Relaxed structures: CdAs2

In CdAs2, every As atom was replaced by P or Bi. Each began in the structure of CdAs2, and the atoms and the lattice relaxed within its symmetry.

CdBi2 (I4122), relaxed in PBEsol (VASP):
{"group": "I4_122", "cell": {"a": 8.714, "c": 5.262}, "sites": [["Bi", "8f", 0.0275, 0.25, 0.625], ["Cd", "4a", 0, 0, 0]]}

CdBi2 (I4122), relaxed in MS2 (VASP):
{"group": "I4_122", "cell": {"a": 8.703, "c": 5.25}, "sites": [["Bi", "8f", 0.0271, 0.25, 0.625], ["Cd", "4a", 0, 0, 0]]}
